Relaxed structures: SnGe3SeTe3

In SnGe3SeTe3, one Sn atom in 4 was replaced by In or Pb. All runs used one cell of 32 atoms, in which the atoms and the lattice relaxed.

SnGe3SeTe3 (Pm), relaxed in r2SCAN+rVV10 (our DFT code):
{"group": "Pm", "cell": {"a": 4.754, "b": 4.1, "c": 11.533, "beta": 90.44}, "sites": [["Ge", "1a", 0.092, 0, 0.862], ["Ge", "1a", 0.3978, 0, 0.3896], ["Ge", "1b", 0.6449, 0.5, 0.6165], ["Se", "1a", 0.9828, 0, 0.6478], ["Sn", "1b", 0.9092, 0.5, 0.1111], ["Te", "1a", 0.4828, 0, 0.1545], ["Te", "1b", 0.0103, 0.5, 0.3686], ["Te", "1b", 0.4802, 0.5, 0.8498]]}

SnGe3SeTe3 (Pm), relaxed in rVV10 (our DFT code):
{"group": "Pm", "cell": {"a": 4.754, "b": 4.228, "c": 11.827, "beta": 90.41}, "sites": [["Ge", "1a", 0.0959, 0, 0.8601], ["Ge", "1a", 0.3931, 0, 0.3884], ["Ge", "1b", 0.6521, 0.5, 0.6184], ["Se", "1a", 0.9987, 0, 0.6453], ["Sn", "1b", 0.902, 0.5, 0.1116], ["Te", "1a", 0.4684, 0, 0.1533], ["Te", "1b", 0.493, 0.5, 0.8529], ["Te", "1b", 0.9968, 0.5, 0.37]]}

SnGe3SeTe3 (Pm), relaxed in vdW-DF2 (VASP):
{"group": "Pm", "cell": {"a": 5.118, "b": 4.317, "c": 12.62, "beta": 90.63}, "sites": [["Ge", "1a", 0.123, 0, 0.8525], ["Ge", "1a", 0.3727, 0, 0.3749], ["Ge", "1b", 0.6691, 0.5, 0.6299], ["Se", "1a", 0.0017, 0, 0.6491], ["Sn", "1b", 0.8737, 0.5, 0.1266], ["Te", "1a", 0.4629, 0, 0.1513], ["Te", "1b", 0.5002, 0.5, 0.8483], ["Te", "1b", 0.9967, 0.5, 0.3674]]}

SnGe3SeTe3 (Pm), relaxed in LDA (CP2K):
{"group": "Pm", "cell": {"a": 4.543, "b": 4.083, "c": 11.28, "beta": 90.51}, "sites": [["Ge", "1a", 0.0836, 0, 0.8637], ["Ge", "1a", 0.4031, 0, 0.3992], ["Ge", "1b", 0.6485, 0.5, 0.6095], ["Se", "1a", 0.9981, 0, 0.6438], ["Sn", "1b", 0.907, 0.5, 0.1026], ["Te", "1a", 0.4704, 0, 0.1565], ["Te", "1b", 0.4903, 0.5, 0.8532], ["Te", "1b", 0.999, 0.5, 0.3715]]}

In substituting for Sn in SnGe3SeTe3 (Pm), 1 in 4, relaxed in r2SCAN+rVV10 (our DFT code):
32
Lattice="9.3733 0 0.0209 4.6867 -8.1815 0.0105 4.6616 0 -11.6288" pbc="T T T"
Sn 14.486 -6.136 -10.351
Sn 14.446 -2.076 -10.266
Sn 9.76 -2.015 -10.276
In 9.665 -6.136 -10.22
Te 7.176 -4.113 -9.85
Te 11.768 -4.09 -9.909
Te 7.081 -0.001 -9.919
Te 16.549 -8.159 -9.829
Te 14.018 -6.136 -7.369
Te 4.658 -2.078 -7.324
Te 9.345 -2.013 -7.313
Ge 12.139 -8.159 -7.201
Te 9.353 -6.136 -7.188
Ge 12.14 -4.113 -7.201
Ge 7.509 -4.082 -7.107
Ge 12.196 -0.008 -7.097
Ge 10.967 -6.136 -4.485
Ge 6.379 -6.136 -4.384
Ge 6.357 -2.069 -4.395
Ge 11.044 -2.022 -4.385
Se 4.747 -4.109 -4.064
Se 9.403 -4.055 -4.079
Se 4.716 -0.036 -4.089
Se 14.12 -8.163 -4.043
Te 7.119 -6.136 -1.706
Te 11.756 -6.136 -1.728
Te 2.417 -2.056 -1.712
Te 7.104 -2.035 -1.701
Ge 13.627 -8.153 -1.565
Ge 4.254 -4.119 -1.586
Ge 8.966 -4.083 -1.603
Ge 4.279 -0.008 -1.614

In substituting for Sn in SnGe3SeTe3 (Pm), 1 in 4, relaxed in rVV10 (our DFT code):
32
Lattice="9.3875 0 0.0221 4.6937 -8.4409 0.011 4.6679 0 -11.9413" pbc="T T T"
Sn 14.556 -6.331 -10.625
In 9.778 -6.331 -10.525
Sn 9.842 -2.085 -10.546
Sn 14.536 -2.136 -10.535
Te 11.901 -4.211 -10.167
Te 7.207 -0.01 -10.178
Te 16.652 -8.418 -10.107
Te 7.264 -4.244 -10.129
Te 14.145 -6.331 -7.541
Te 4.758 -2.132 -7.5
Te 9.452 -2.089 -7.489
Ge 12.219 -8.419 -7.393
Te 9.446 -6.331 -7.37
Ge 12.219 -4.242 -7.393
Ge 7.56 -4.215 -7.323
Ge 12.253 -0.005 -7.312
Ge 10.917 -6.331 -4.573
Ge 6.322 -6.331 -4.482
Ge 6.3 -2.132 -4.489
Ge 10.994 -2.089 -4.478
Se 14.034 -8.426 -4.203
Se 4.647 -4.235 -4.225
Se 9.309 -4.188 -4.213
Se 4.615 -0.033 -4.224
Ge 13.608 -8.421 -1.652
Te 7.021 -6.331 -1.702
Te 11.703 -6.331 -1.72
Ge 4.221 -4.24 -1.674
Ge 8.922 -4.217 -1.669
Te 2.33 -2.117 -1.712
Te 7.023 -2.103 -1.701
Ge 4.228 -0.003 -1.68

In substituting for Sn in SnGe3SeTe3 (Pm), 1 in 4, relaxed in LDA (CP2K):
32
Lattice="8.9685 0 0.0345 4.4843 -8.1439 0.0173 4.4428 0 -11.3647" pbc="T T T"
In 9.285 -6.108 -10.211
Sn 13.839 -6.108 -10.191
Sn 13.821 -2.064 -10.114
Sn 9.336 -2.008 -10.132
Te 15.862 -8.119 -9.556
Te 6.894 -4.097 -9.59
Te 11.315 -4.069 -9.59
Te 6.831 -0.003 -9.608
Te 8.984 -6.108 -7.054
Te 13.49 -6.108 -7.129
Te 4.508 -2.058 -7.118
Te 8.993 -2.014 -7.101
Ge 11.612 -8.12 -6.868
Ge 11.612 -4.096 -6.868
Ge 7.143 -4.068 -6.837
Ge 11.627 -0.004 -6.819
Ge 10.432 -6.108 -4.491
Ge 6.057 -2.074 -4.365
Ge 6.085 -6.108 -4.348
Ge 10.542 -1.998 -4.348
Se 4.42 -0.05 -4.05
Se 13.431 -8.12 -3.984
Se 4.462 -4.096 -4.018
Se 8.904 -4.022 -4.033
Te 6.76 -6.108 -1.603
Te 11.19 -6.108 -1.627
Ge 8.619 -4.066 -1.552
Te 2.251 -2.04 -1.612
Te 6.736 -2.032 -1.595
Ge 4.134 -0.006 -1.569
Ge 13.063 -8.123 -1.494
Ge 4.094 -4.093 -1.529

Pb substituting for Sn in SnGe3SeTe3 (Pm), 1 in 4, relaxed in r2SCAN+rVV10 (our DFT code):
32
Lattice="9.4999 0 0.0396 4.7499 -8.2132 0.0198 4.7004 0 -11.5278" pbc="T T T"
Pb 9.87 -6.16 -10.357
Sn 14.617 -6.16 -10.173
Sn 9.897 -2.056 -10.207
Sn 14.647 -2.05 -10.187
Te 16.656 -8.203 -9.66
Te 7.157 -4.117 -9.699
Te 11.968 -4.078 -9.714
Te 7.218 -0.029 -9.734
Te 4.683 -2.044 -7.254
Te 9.436 -6.16 -7.236
Te 14.164 -6.16 -7.208
Te 9.433 -2.063 -7.234
Ge 7.599 -8.201 -6.985
Ge 7.599 -4.119 -6.985
Ge 12.328 -4.096 -7.006
Ge 7.578 -0.01 -7.026
Ge 6.404 -6.16 -4.419
Ge 11.134 -6.16 -4.418
Ge 6.413 -2.051 -4.406
Ge 11.163 -2.056 -4.386
Se 4.807 -4.101 -4.052
Se 9.551 -4.1 -4.021
Se 4.801 -0.007 -4.041
Se 9.557 -0.005 -4.032
Te 7.223 -6.16 -1.719
Te 11.944 -6.16 -1.699
Te 2.455 -2.051 -1.72
Te 7.205 -2.056 -1.701
Ge 4.285 -4.099 -1.598
Ge 4.313 -0.003 -1.569
Ge 9.035 -0.007 -1.578
Ge 9.063 -4.103 -1.549

Pb substituting for Sn in SnGe3SeTe3 (Pm), 1 in 4, relaxed in rVV10 (our DFT code):
32
Lattice="9.4999 0 0.0329 4.75 -8.4686 0.0165 4.7098 0 -11.8305" pbc="T T T"
Pb 9.902 -6.351 -10.612
Sn 9.93 -2.121 -10.475
Sn 14.68 -2.113 -10.458
Sn 14.664 -6.351 -10.449
Te 7.233 -4.24 -9.973
Te 12.032 -4.208 -9.994
Te 7.282 -0.026 -10.011
Te 16.733 -8.462 -9.94
Te 9.507 -6.351 -7.414
Te 14.233 -6.351 -7.397
Te 4.75 -2.109 -7.432
Te 9.5 -2.125 -7.416
Ge 7.626 -8.457 -7.19
Ge 7.626 -4.246 -7.19
Ge 12.352 -4.226 -7.218
Ge 7.602 -0.008 -7.235
Ge 6.37 -6.351 -4.519
Ge 11.116 -6.351 -4.502
Ge 6.386 -2.118 -4.497
Ge 11.136 -2.117 -4.481
Se 4.732 -4.229 -4.194
Se 9.486 -4.228 -4.162
Se 4.736 -0.006 -4.178
Se 9.482 -0.005 -4.177
Te 7.165 -6.351 -1.737
Te 11.895 -6.351 -1.702
Ge 4.277 -4.224 -1.664
Te 2.398 -2.113 -1.728
Te 7.148 -2.121 -1.712
Ge 9.048 -4.232 -1.622
Ge 4.298 -0.002 -1.638
Ge 9.027 -0.01 -1.647

Pb substituting for Sn in SnGe3SeTe3 (Pm), 1 in 4, relaxed in vdW-DF2 (VASP):
32
Lattice="10.1969 0 0.0786 5.0985 -8.6571 0.0393 5.0025 0 -12.6189" pbc="T T T"
Pb 10.754 -6.493 -11.072
Sn 5.704 -2.165 -10.999
Sn 10.803 -2.164 -10.96
Sn 15.878 -6.493 -10.903
Te 7.796 -4.341 -10.657
Te 12.933 -4.299 -10.671
Te 7.834 -0.029 -10.71
Te 17.993 -8.645 -10.578
Te 5.09 -2.161 -7.957
Te 10.19 -6.493 -7.915
Te 15.264 -6.493 -7.872
Te 10.188 -2.168 -7.918
Ge 8.248 -0.009 -7.882
Ge 8.276 -8.649 -7.823
Ge 8.276 -4.336 -7.823
Ge 13.347 -4.32 -7.842
Ge 6.713 -6.493 -4.633
Ge 11.813 -6.493 -4.597
Ge 6.723 -2.165 -4.629
Ge 11.821 -2.164 -4.589
Se 5.019 -4.326 -4.402
Se 10.121 -4.326 -4.36
Se 5.023 -0.003 -4.399
Se 10.118 -0.002 -4.362
Te 7.599 -6.493 -1.862
Te 2.493 -2.165 -1.895
Te 7.591 -2.164 -1.856
Te 12.685 -6.493 -1.818
Ge 4.414 -4.326 -1.841
Ge 9.527 -4.324 -1.793
Ge 4.429 -0.004 -1.833
Ge 9.513 -0.003 -1.802

Pb substituting for Sn in SnGe3SeTe3 (Pm), 1 in 4, relaxed in LDA (CP2K):
32
Lattice="9.0822 0 0.0413 4.5411 -8.1744 0.0207 4.4907 0 -11.2986" pbc="T T T"
Pb 9.449 -6.131 -10.187
Sn 13.992 -6.131 -10.076
Sn 9.457 -2.051 -10.094
Sn 13.998 -2.037 -10.073
Te 6.894 -4.09 -9.49
Te 11.48 -4.068 -9.495
Te 6.938 -0.02 -9.516
Te 15.977 -8.172 -9.449
Te 9.067 -6.131 -7.052
Te 9.063 -2.052 -7.06
Te 4.522 -2.036 -7.081
Te 13.59 -6.131 -7.042
Ge 11.758 -4.081 -6.763
Ge 7.217 -0.006 -6.784
Ge 7.232 -8.167 -6.749
Ge 7.232 -4.095 -6.749
Ge 6.1 -6.131 -4.414
Ge 10.644 -6.131 -4.384
Ge 6.12 -2.044 -4.386
Ge 10.661 -2.043 -4.365
Se 4.521 -4.08 -4.022
Se 9.071 -4.081 -3.982
Se 4.53 -0.006 -4.003
Se 9.063 -0.007 -4.001
Te 6.86 -6.131 -1.657
Te 11.384 -6.131 -1.61
Ge 4.144 -4.073 -1.554
Te 6.843 -2.051 -1.625
Te 2.302 -2.036 -1.646
Ge 8.704 -8.173 -1.503
Ge 8.704 -4.088 -1.503
Ge 8.685 -0.015 -1.533
